Computed properties of Cs4Cd2SnSi (Amm2)

Cs4Cd2SnSi was modelled from Cs2ZnSi (Cmcm) by replacing 50% of the Si by Sn in an ordered pattern, then replacing Zn by Cd.

How was it computed?
Structure relaxed by HSE06 in our DFT code. Relaxed separately: r2SCAN (our DFT code), the hybrid LC-ωPBE+SOC (our DFT code) and the machine-learned potential PET-OMat-S.

Computing times, on virtual CPUs of a shared AMD EPYC server
Method | k-points | One run
HSE06 (our DFT code) | 4×4×4 | 71 s on 4 CPUs
r2SCAN (our DFT code) | 4×4×4 | 71 s on 1 CPU
SCAN (VASP) | 4×4×4 | not given
OFR2 (VASP) | 4×4×4 | not given
LC-ωPBE+SOC (our DFT code) | 3×3×3 | 4 min on 8 CPUs
PET-OMat-S | n/a | under 1 s on 1 CPU
One run is the wall time to compute the 8-atom cell from scratch, at fixed geometry with those k-points, plus any analysis of its bands, orbitals and charges, which differs between methods. Semilocal runs correct the energies, forces and stresses of LC-ωPBE+SOC (our DFT code) for a coarse k-mesh, and a single run's time leaves them out.

LC-ωPBE is a long-range-corrected hybrid that was made for molecules, and leaves out a solid's screening. LC-ωPBE typically makes a semiconductor's gap 4.5 eV too wide.

What does the calculation predict?
Property | HSE06 | r2SCAN | LC-ωPBE+SOC | PET-OMat-S
Band gap (eV) | 0.62 | 0.44 | 4.16 | n/a
Formation energy (eV/atom) | −0.111 | −0.194 | n/a | −0.120
Volume per atom (Å³) | 44.80 | 43.98 | 43.02 | 45.43
Bulk modulus (GPa) | n/a | n/a | 14 | 11
Harmonic-mean electron mass (m_e) | n/a | 0.454 | n/a | n/a
Harmonic-mean hole mass (m_e) | n/a | 0.70 | n/a | n/a

In HSE06 the gap is direct. Local-orbital LDA in the program CP2K disagrees on the volume per atom, giving 39.47 Å³.

What is known of its stability?
At 0 K, HSE06 finds no imaginary vibration at the zone centre.

Where are the atoms?
data_Cs4Cd2SnSi
_symmetry_space_group_name_H-M 'Amm2'
_symmetry_Int_Tables_number 38
_cell_length_a 6.967
_cell_length_b 11.924
_cell_length_c 8.629
_cell_angle_alpha 90
_cell_angle_beta 90
_cell_angle_gamma 90
loop_
_atom_site_label
_atom_site_fract_x
_atom_site_fract_y
_atom_site_fract_z
Sn1 0.5 0 0.2316
Si1 0 0 0.7622
Cd1 0.2354 0 0.9896
Cs1 0.5 0.3346 0.1507
Cs2 0 0.1701 0.3629